Crystal record: Sr3YZn4 (P4/mmm)

The starting structure is a calculated one from the Alexandria database (agm005984761).

Structure relaxed by r2SCAN in our DFT code. Also run on that structure: the hybrid HSE06 (our DFT code). Relaxed separately: PBEsol (our DFT code) and the machine-learned potential PET-MAD-S 1.6.

Computing times, on virtual CPUs of a shared AMD EPYC server
Method | k-points | One run
r2SCAN (our DFT code) | 10×10×3 | 56 s on 1 CPU
r2SCAN (VASP) | 10×10×3 | not given
PBEsol (our DFT code) | 10×10×3 | 37 s on 1 CPU
r2SCAN+D3(BJ)-ATM (our DFT code) | 10×10×3 | 34 s on 1 CPU
HSE06 (our DFT code) | 10×10×3 | 45 s on 8 CPUs
HISS (our DFT code) | 10×10×3 | 52 s on 8 CPUs
PET-MAD-S 1.6 | n/a | under 1 s on 1 CPU
One run is the wall time to compute the 8-atom cell from scratch, at fixed geometry with those k-points, plus any analysis of its bands, orbitals and charges, which differs between methods.

HSE06 tends to make a metal's bands too wide and its moments too large, so a GGA is often nearer to measurement. The density of states is a broadened average over interpolated bands, and can be 20% or more from the value at the Fermi level itself.

Property | r2SCAN | HSE06 | PBEsol | PET-MAD-S 1.6
Formation energy (eV/atom) | −0.215 | n/a | −0.187 | −0.233
Volume per atom (Å³) | 27.36 | n/a | 26.16 | 27.21
Bulk modulus (GPa) | n/a | n/a | 36 | 33
Density of states at E_F (states/eV per atom) | 0.68 | 0.61 | 0.70 | n/a
Shear modulus (GPa) | n/a | n/a | 24 | 22
Debye temperature from elasticity (K) | n/a | n/a | 246 | 240
Highest phonon at Γ (cm⁻¹) | n/a | n/a | 140 | 134

It has no band gap in r2SCAN. It has none in HSE06 or HISS either.

At 0 K, PBEsol finds no imaginary vibration at the zone centre.

The crystal is tetragonal, P4/mmm (No. 123), with a = 3.793 Å, c = 15.215 Å. Its sites are Zn 2h (1/2, 1/2, 0.1275), 2h (1/2, 1/2, 0.4016); Sr 1a (0, 0, 0), 2g (0, 0, 0.2604); Y 1b (0, 0, 1/2).